Relaxed structures: SnO2

The amount of Na in SnO2 was varied, by putting it in place of one Sn atom in cells of 24 and 12 atoms. In each cell the atoms and the lattice relaxed.

Na substituting for Sn in SnO2 (P42/mnm), 12.5% Na, spin-polarized, relaxed in PBEsol:
{"group": "Immm", "cell": {"a": 6.761, "b": 6.823, "c": 13.031}, "sites": [["Na", "2a", 0, 0, 0], ["O", "4g", 0, 0.3255, 0], ["O", "4h", 0, 0.3069, 0.5], ["O", "8l", 0, 0.3048, 0.2491], ["O", "8m", 0.1925, 0, 0.3757], ["O", "8m", 0.2031, 0, 0.1363], ["Sn", "2c", 0, 0, 0.5], ["Sn", "4i", 0, 0, 0.2507], ["Sn", "4j", 0, 0.5, 0.1281], ["Sn", "4j", 0, 0.5, 0.3753]]}

Na substituting for Sn in SnO2 (P42/mnm), 25% Na, spin-polarized, relaxed in r2SCAN:
{"group": "Immm", "cell": {"a": 6.589, "b": 6.734, "c": 6.952}, "sites": [["Na", "2a", 0, 0, 0], ["O", "4i", 0, 0, 0.3131], ["O", "4j", 0, 0.5, 0.1923], ["O", "8n", 0.2258, 0.2948, 0.5], ["Sn", "2b", 0, 0.5, 0.5], ["Sn", "4f", 0.2426, 0.5, 0]]}

Na substituting for Sn in SnO2 (P42/mnm), 25% Na, spin-polarized, relaxed in PBEsol:
{"group": "Immm", "cell": {"a": 6.612, "b": 6.757, "c": 6.902}, "sites": [["Na", "2a", 0, 0, 0], ["O", "4i", 0, 0, 0.3175], ["O", "4j", 0, 0.5, 0.1919], ["O", "8n", 0.2279, 0.297, 0.5], ["Sn", "2b", 0, 0.5, 0.5], ["Sn", "4f", 0.244, 0.5, 0]]}
